Relaxed structures: Ti2Ta2NbRu5

Films of Ti2Ta2NbRu5 were cut with (110) or (101) faces. Each has the bulk's composition, and bare surfaces. Indices refer to the conventional cell of the ordered crystal (P4/mmm). The in-plane lattice was held at the bulk's, and all atoms relaxed.

Ti2Ta2NbRu5 (P4/mmm), relaxed in r2SCAN+SOC:
{"group": "P4/mmm", "cell": {"a": 3.068, "c": 16.266}, "sites": [["Nb", "1b", 0, 0, 0.5], ["Ru", "1c", 0.5, 0.5, 0], ["Ru", "2h", 0.5, 0.5, 0.1893], ["Ru", "2h", 0.5, 0.5, 0.382], ["Ta", "2g", 0, 0, 0.2901], ["Ti", "2g", 0, 0, 0.0935]]}

The (110) surface of Ti2Ta2NbRu5 (P4/mmm), 8.6 Å film, relaxed in r2SCAN:
40
Lattice="16.269 0 0 0 4.3376 0 0 0 19.4628" pbc="T T F"
Ti 1.585 2.169 6.416
Ta 4.809 2.169 6.376
Ta 11.46 2.169 6.376
Ti 14.684 2.169 6.416
Ru 0 0 6.611
Ru 3.18 0 6.569
Ru 13.089 0 6.569
Ru 6.397 0 6.65
Ru 9.872 0 6.65
Nb 8.135 2.169 6.899
Ti 1.522 0 8.601
Ta 4.682 0 8.582
Ta 11.587 0 8.582
Ti 14.747 0 8.601
Ru 0 2.169 8.639
Ru 3.07 2.169 8.621
Ru 13.199 2.169 8.621
Ru 6.127 2.169 8.665
Ru 10.142 2.169 8.665
Nb 8.135 0 8.843
Nb 8.135 2.169 10.619
Ru 0 0 10.824
Ru 3.07 0 10.842
Ru 6.127 0 10.798
Ru 10.142 0 10.798
Ru 13.199 0 10.842
Ti 1.522 2.169 10.862
Ta 4.682 2.169 10.88
Ta 11.587 2.169 10.88
Ti 14.747 2.169 10.862
Nb 8.135 0 12.564
Ru 6.397 2.169 12.813
Ru 9.872 2.169 12.813
Ru 0 2.169 12.852
Ru 3.18 2.169 12.893
Ru 13.089 2.169 12.893
Ti 1.585 0 13.047
Ti 14.684 0 13.047
Ta 4.809 0 13.087
Ta 11.46 0 13.087

The (110) surface of Ti2Ta2NbRu5 (P4/mmm), 8.6 Å film, relaxed in PBEsol:
40
Lattice="16.1688 0 0 0 4.3084 0 0 0 19.4628" pbc="T T F"
Ti 1.57 2.154 6.431
Ta 4.78 2.154 6.391
Ta 11.389 2.154 6.391
Ti 14.599 2.154 6.431
Ru 0 0 6.63
Ru 3.157 0 6.583
Ru 13.012 0 6.583
Ru 6.366 0 6.663
Ru 9.803 0 6.663
Nb 8.084 2.154 6.901
Ti 1.512 0 8.61
Ta 4.653 0 8.59
Ta 11.516 0 8.59
Ti 14.657 0 8.61
Ru 0 2.154 8.644
Ru 3.048 2.154 8.626
Ru 13.12 2.154 8.626
Ru 6.103 2.154 8.673
Ru 10.066 2.154 8.673
Nb 8.084 0 8.841
Nb 8.084 2.154 10.622
Ru 0 0 10.819
Ru 3.048 0 10.836
Ru 6.103 0 10.79
Ru 10.066 0 10.79
Ru 13.12 0 10.836
Ti 1.512 2.154 10.853
Ta 4.653 2.154 10.873
Ta 11.516 2.154 10.873
Ti 14.657 2.154 10.853
Nb 8.084 0 12.561
Ru 0 2.154 12.832
Ru 6.366 2.154 12.8
Ru 9.803 2.154 12.8
Ru 3.157 2.154 12.88
Ru 13.012 2.154 12.88
Ti 1.57 0 13.032
Ti 14.599 0 13.032
Ta 4.78 0 13.072
Ta 11.389 0 13.072

The (101) surface of Ti2Ta2NbRu5 (P4/mmm), 12.0 Å film, relaxed in r2SCAN:
40
Lattice="16.5556 0 0 0 3.0671 0 0 0 24.4152" pbc="T T F"
Ti 1.366 0 6.559
Ru 9.721 1.534 6.868
Ta 4.656 0 7.069
Ru 13.27 1.534 7.275
Ru 16.414 1.534 7.68
Nb 8.007 0 8.045
Ta 11.368 0 8.118
Ru 2.778 1.534 8.175
Ru 5.762 1.534 8.738
Ti 14.485 0 8.777
Ti 0.899 0 9.479
Ru 9.609 1.534 9.644
Ta 4.041 0 10.073
Ru 12.687 1.534 10.106
Ru 15.699 1.534 10.7
Nb 7.397 0 10.848
Ta 10.858 0 11.284
Ru 2.149 1.534 11.268
Ru 5.182 1.534 11.836
Ti 13.946 0 11.885
Ti 0.339 0 12.53
Ru 9.103 1.534 12.579
Ta 3.428 0 13.131
Ru 12.136 1.534 13.147
Nb 6.888 0 13.567
Ru 15.142 1.534 13.715
Ta 10.244 0 14.343
Ru 1.598 1.534 14.309
Ru 4.676 1.534 14.771
Ti 13.386 0 14.937
Ti 16.355 0 15.638
Ru 8.523 1.534 15.677
Ru 11.507 1.534 16.24
Ta 2.917 0 16.297
Nb 6.278 0 16.37
Ru 14.427 1.534 16.735
Ru 1.015 1.534 17.14
Ta 9.629 0 17.346
Ru 4.564 1.534 17.548
Ti 12.92 0 17.857

The (101) surface of Ti2Ta2NbRu5 (P4/mmm), 12.0 Å film, relaxed in PBEsol:
40
Lattice="16.4533 0 0 0 3.0465 0 0 0 24.4152" pbc="T T F"
Ti 1.41 0 6.608
Ru 9.68 1.523 6.874
Ta 4.687 0 7.16
Ru 13.23 1.523 7.291
Ru 16.331 1.523 7.697
Nb 7.942 0 8.033
Ta 11.318 0 8.12
Ru 2.78 1.523 8.225
Ti 14.425 0 8.805
Ru 5.793 1.523 8.867
Ti 0.912 0 9.501
Ru 9.537 1.523 9.624
Ta 4.011 0 10.117
Ru 12.622 1.523 10.094
Ru 15.61 1.523 10.704
Nb 7.355 0 10.847
Ta 10.795 0 11.257
Ru 2.134 1.523 11.299
Ti 13.863 0 11.884
Ru 5.169 1.523 11.881
Ti 0.334 0 12.531
Ru 9.028 1.523 12.535
Ru 12.063 1.523 13.117
Ta 3.401 0 13.158
Nb 6.842 0 13.568
Ru 15.04 1.523 13.711
Ta 10.186 0 14.299
Ru 1.575 1.523 14.321
Ru 4.66 1.523 14.791
Ti 13.285 0 14.914
Ru 8.404 1.523 15.548
Ti 16.225 0 15.61
Ru 11.417 1.523 16.19
Ta 2.879 0 16.296
Nb 6.255 0 16.383
Ru 14.319 1.523 16.719
Ru 0.967 1.523 17.124
Ta 9.51 0 17.255
Ru 4.516 1.523 17.541
Ti 12.787 0 17.807

The (101) surface of Ti2Ta2NbRu5 (P4/mmm), 12.0 Å film, relaxed in r2SCAN+SOC:
40
Lattice="16.5528 0 0 0 3.0676 0 0 0 24.4152" pbc="T T F"
Ti 1.367 0 6.558
Ru 9.722 1.534 6.866
Ta 4.652 0 7.067
Ru 13.264 1.534 7.274
Ru 16.408 1.534 7.679
Nb 8.006 0 8.049
Ta 11.365 0 8.124
Ru 2.774 1.534 8.177
Ru 5.763 1.534 8.74
Ti 14.481 0 8.778
Ti 0.898 0 9.477
Ru 9.608 1.534 9.646
Ta 4.039 0 10.069
Ru 12.683 1.534 10.107
Ru 15.695 1.534 10.699
Nb 7.396 0 10.848
Ta 10.856 0 11.289
Ru 2.15 1.534 11.267
Ru 5.183 1.534 11.833
Ti 13.944 0 11.887
Ti 0.339 0 12.528
Ru 9.1 1.534 12.582
Ta 3.427 0 13.126
Ru 12.133 1.534 13.148
Nb 6.887 0 13.567
Ru 15.141 1.534 13.716
Ta 10.244 0 14.347
Ru 1.6 1.534 14.308
Ru 4.675 1.534 14.769
Ti 13.385 0 14.938
Ti 16.354 0 15.637
Ru 8.52 1.534 15.675
Ru 11.508 1.534 16.239
Ta 2.918 0 16.291
Nb 6.277 0 16.367
Ru 14.427 1.534 16.736
Ru 1.018 1.534 17.141
Ta 9.631 0 17.348
Ru 4.56 1.534 17.549
Ti 12.916 0 17.858
